Relaxed structures: Mg3Sb2

In Mg3Sb2, every Sb atom was replaced by As or Bi. Each began in the structure of Mg3Sb2, and the atoms and the lattice relaxed within its symmetry.

Mg3Sb2 (P-3m1), relaxed in PBE (GPAW):
{"group": "P-3m1", "cell": {"a": 4.59, "c": 7.247}, "sites": [["Mg", "1a", 0, 0, 0], ["Mg", "2d", "1/3", "2/3", 0.3675], ["Sb", "2d", "1/3", "2/3", 0.7744]]}

Mg3As2 (P-3m1), relaxed in LDA (SIESTA):
{"group": "P-3m1", "cell": {"a": 4.24, "c": 6.623}, "sites": [["As", "2d", "1/3", "2/3", 0.7716], ["Mg", "1a", 0, 0, 0], ["Mg", "2d", "1/3", "2/3", 0.3579]]}

Mg3Bi2 (P-3m1), held on the lattice of Mg3Sb2, relaxed in PBEsol (VASP):
{"group": "P-3m1", "cell": {"a": 4.557, "c": 7.177}, "sites": [["Bi", "2d", "1/3", "2/3", 0.784], ["Mg", "1a", 0, 0, 0], ["Mg", "2d", "1/3", "2/3", 0.3725]]}

Mg3Bi2 (P-3m1), held on the lattice of Mg3Sb2, relaxed in PBE (GPAW):
{"group": "P-3m1", "cell": {"a": 4.59, "c": 7.247}, "sites": [["Bi", "2d", "1/3", "2/3", 0.7829], ["Mg", "1a", 0, 0, 0], ["Mg", "2d", "1/3", "2/3", 0.3732]]}

Mg3Bi2 (P-3m1), held on the lattice of Mg3Sb2, relaxed in LDA (SIESTA):
{"group": "P-3m1", "cell": {"a": 4.526, "c": 7.138}, "sites": [["Bi", "2d", "1/3", "2/3", 0.7842], ["Mg", "1a", 0, 0, 0], ["Mg", "2d", "1/3", "2/3", 0.3731]]}
